Tetragonal ZrAgAl from first principles

The starting structure is a calculated one from the Alexandria database (agm003159976).

Method
Our DFT code relaxed the cell in r2SCAN, with our DFT code's soft PAW datasets, plane waves to 500 eV, Gaussian smearing of 0.1 eV. A copy was also relaxed with the hybrid HSE06 (our DFT code).

Computing times, on virtual CPUs of a shared AMD EPYC server
Method | k-points | One run
r2SCAN (our DFT code) | 12×12×12 | 48 s on 1 CPU
OFR2 (VASP) | 12×12×12 | not given
r2SCAN+D3(BJ)-ATM (our DFT code) | 12×12×12 | 34 s on 1 CPU
HSE06 (our DFT code) | 10×10×10 | 58 s on 4 CPUs
HISS (our DFT code) | 10×10×10 | 47 s on 4 CPUs
One run is the wall time to compute the 3-atom cell from scratch, at fixed geometry with those k-points, plus any analysis of its bands, orbitals and charges, which differs between methods.

The plasma energy is the unscreened one, from the bands' slopes on the Fermi surface, which was sampled on a fine grid of its own, and not on the k-mesh. It is not the plasmon's energy, which is shifted by transitions between bands. Among metals that have been measured, Drude fits to optical data mostly come within 10% of such values for simple and noble metals. They are up to about 40% lower for transition metals and their compounds, and lower still for strongly correlated ones. The mean over directions is a root mean square. The resistivity is only the part that phonons cause in a perfect, ordered crystal, by the Boltzmann equation with harmonic phonons and no thermal expansion. In tests, half of 74 compounds measured 1.1 to 2 times r2SCAN's value, or 1.2 to 2.1 times PBEsol's, in part from their defects. A quarter measured more, carbides often several times as much, and a few about a third less than was computed. The mean over directions is the inverse of the mean conductivity, and is near a polycrystal's value. HSE06 tends to make a metal's bands too wide and its moments too large, so a GGA is often nearer to measurement.

Structure
data_ZrAgAl
_symmetry_space_group_name_H-M 'I4mm'
_symmetry_Int_Tables_number 107
_cell_length_a 3.061
_cell_length_b 3.061
_cell_length_c 11.652
_cell_angle_alpha 90
_cell_angle_beta 90
_cell_angle_gamma 90
loop_
_atom_site_label
_atom_site_fract_x
_atom_site_fract_y
_atom_site_fract_z
Al1 0 0 0.3332
Zr1 0 0 0.0002
Ag1 0 0 0.6901

Properties
Method | Formation energy (eV/atom) | Volume per atom (Å³) | Resistivity from phonons at 300 K (mean over directions), in μΩ cm | Drude plasma energy (mean over directions), in eV
r2SCAN | −0.289 | 18.19 | 15.8 | 4.20
HSE06 | −0.291 | 18.30 | n/a | n/a

It has no band gap in r2SCAN, and the states at the Fermi level are mainly Zr d. It has none in HSE06 or HISS either.

Stability
At 0 K, r2SCAN finds no imaginary vibration in a supercell of 192 atoms.